Na2La2V3O10 (I4/mmm)

The starting structure is that of Na2La2Ti3O10 (I4/mmm), with Ti replaced by V.

Method
VASP relaxed the atoms and the lattice in PBE+U, with PBE PAW potentials (O, Na_pv, V_pv, La), a 520 eV cutoff, Gaussian smearing of 0.05 eV, U = 3.25 eV on V d and 6×6×6 k-points along the computed cell's own vectors. r2SCAN was run once at that geometry, with no U, from the same starting spins. The spins are collinear and spin–orbit coupling is left out, so no moment has an orbital part. An atom's moment is the part within a sphere round it, so the atoms' moments needn't add up to the cell's. In a test, such moments on V to Ni lay typically 0.2 to 0.4 μB from measured ordered moments. In a test, a search of spin orders like the one below ended with antiparallel spins for three in four known antiferromagnets, and with parallel ones for seven in eight ferromagnets.

Computing times, on virtual CPUs of a shared server
Method | k-points | Work | Runs | Total CPU time
PBE+U (VASP) | 6×6×6 | 1 cell of 17 atoms, relaxed | 5 | 1.7 h
r2SCAN (VASP) | 6×6×6 | 1 cell of 17 atoms, fixed geometry | 1 | 61 min
A total includes any relaxation, mostly from another method's geometry, and further runs for band edges, spin states, other properties or references, whose cells and meshes can differ.

The PBE+U formation energy is against the pure elements, each relaxed by the same method but with no U on V. It includes the fitted corrections of Wang et al. (2021) that the Materials Project uses: −0.687 eV for each O and −1.700 eV for each V. In a test on known compounds, such values lay typically 0.05 eV per atom from measured enthalpies, and over 0.18 in one case of ten. It doesn't show whether the crystal is stable against other compounds.

Results
Property | Method and value
Net spin moment of the 17-atom cell | PBE+U gives 3.00 μB, r2SCAN gives 3.00 μB
Formation energy | PBE+U gives −2.885 eV/atom
Volume | PBE+U gives 12.46 Å³ per atom

In PBE+U the state given has parallel spins, and a gap at the computed k-points. Its spins started with sizes of 3 μB on V. The crystal was first relaxed from a start with parallel spins, and two other patterns of signs were then tried at that geometry. The first state is the one given. The nearest other had antiparallel spins that don't cancel, with a net moment of 1.00 μB for this cell, and lay within 1 meV per atom of V of it, above or below. So small a difference leaves the true order open. The relaxation kept the symmetry of the atoms and their starting spins. Any distortions of under 0.02 Å were then averaged out.

Structure
The crystal is tetragonal, I4/mmm (No. 139), with a = 3.921 Å, c = 27.558 Å. These and the sites are of the conventional cell, and the computed one has 17 atoms.

Element | Site | Position | Spin moment in PBE+U (μB) | Spin moment in r2SCAN (μB)
O | 8g | 0, 1/2, 0.1332 | 0.01 | 0.02
O | 4e | 0, 0, 0.2097 | −0.08 | −0.09
O | 4c | 0, 1/2, 0 | 0.02 | 0.02
O | 4e | 0, 0, 0.0678 | −0.04 | −0.04
Na | 4e | 0, 0, 0.2935 | 0.00 | 0.00
V | 4e | 0, 0, 0.1474 | 1.01 | 0.97
V | 2a | 0, 0, 0 | 0.97 | 0.99
La | 4e | 0, 0, 0.4259 | 0.01 | 0.01